Ca3Fe2PbO9 (P-3m1)

This crystal was built from Ba3Fe2PbO9 (P-3m1) by replacing Ba by Ca.

We optimised the atoms and lattice with plane-wave r2SCAN in our DFT code, keeping the symmetry. For comparison we relaxed it with the hybrid HSE06 (our DFT code) and PBEsol (our DFT code).

Computing times, on virtual CPUs of a shared AMD EPYC server
Method | k-points | One run
r2SCAN (our DFT code) | 7×7×5 | 87 s on 1 CPU
PBEsol (our DFT code) | 7×7×5 | 59 s on 1 CPU
mBEEF (VASP) | 7×7×5 | not given
r2SCAN+rVV10 (our DFT code) | 7×7×5 | 72 s on 1 CPU
HSE06 (our DFT code) | 7×7×5 | 78 s on 16 CPUs
HSE12s (our DFT code) | 7×7×5 | 2.2 min on 16 CPUs
PBEsol+DMFT (w2dynamics) | 8×8×4 | not given
One run is the wall time to compute the 15-atom cell from scratch, at fixed geometry with those k-points, plus any analysis of its bands, orbitals and charges, which differs between methods. DMFT's k-points and times are for primitive cells, which can have fewer atoms, and one run covers its bands and all the iterations of its loop.

A machine-learned potential finds that this structure, once disturbed, distorts and gains at least 61 meV per atom. r2SCAN tends to overstate a metal's moments. HSE06 tends to make a metal's bands too wide and its moments too large, so a GGA is often nearer to measurement. Bulk Ca3Fe2PbO9 was computed with parallel spins. At its relaxed geometry under PBEsol, one antiparallel start ends within 15 meV per magnetic atom, so the true order is left open.

Formation energy (eV/atom): r2SCAN gives −2.012, HSE06 gives −1.738, PBEsol gives −1.884
Spin moment per atom (μB): r2SCAN gives 0.40, HSE06 gives 0.40, PBEsol gives 0.39
Volume per atom (Å³): r2SCAN gives 12.58, HSE06 gives 12.63, PBEsol gives 12.49
Bulk modulus (GPa): PBEsol gives 83

It has no band gap in r2SCAN, and the states at the Fermi level are mainly O p and Fe d. It has none in HSE06 or HSE12s either. Dynamical mean-field theory (PBEsol+DMFT in w2dynamics; U = 7.2 eV and J = 0.82 eV on Fe d; a static U of 8 eV on O p) describes the paramagnet at 600 K. Such results depend on U and J, and some true Mott insulators stay metals. The paramagnet is a bad metal with frozen moments, and no quasiparticles at the Fermi level. It has unscreened d moments of up to 3.0 μB.

At 0 K, r2SCAN finds it unstable, with imaginary vibration at the zone centre (down to 186i cm⁻¹).

The crystal is trigonal (P-3m1). Its primitive cell in POSCAR format:
Ca3Fe2PbO9
1.0
5.3394 0 0
-2.6697 4.6241 0
0 0 7.6458
O Fe Ca Pb
9 2 3 1
Direct
0.5 0 0
0 0.5 0
0.5 0.5 0
0.1696 0.8304 0.7213
0.8304 0.1696 0.2787
0.1696 0.3393 0.7213
0.8304 0.6607 0.2787
0.6607 0.8304 0.7213
0.3393 0.1696 0.2787
0.3333 0.6667 0.8405
0.6667 0.3333 0.1595
0 0 0
0.3333 0.6667 0.2333
0.6667 0.3333 0.7667
0 0 0.5